Relaxed structures: Si2CGe

In Si2CGe, every Si atom was replaced by Sn or Pb. Each began in the structure of Si2CGe, and the atoms and the lattice relaxed within its symmetry.

Sn2CGe (Pmn21), relaxed in PBEsol:
{"group": "Pmn2_1", "cell": {"a": 3.883, "b": 7.996, "c": 5.506}, "sites": [["C", "2a", 0, 0.4007, 0.9966], ["Ge", "2a", 0, 0.863, 0.993], ["Sn", "2a", 0, 0.1616, 0.7979], ["Sn", "2a", 0, 0.5964, 0.7124]]}

Pb2CGe (Pmn21), relaxed in PBEsol:
{"group": "Pmn2_1", "cell": {"a": 4.017, "b": 8.331, "c": 5.811}, "sites": [["C", "2a", 0, 0.3998, 0.9943], ["Ge", "2a", 0, 0.8645, 0.9935], ["Pb", "2a", 0, 0.1607, 0.7986], ["Pb", "2a", 0, 0.5984, 0.7136]]}
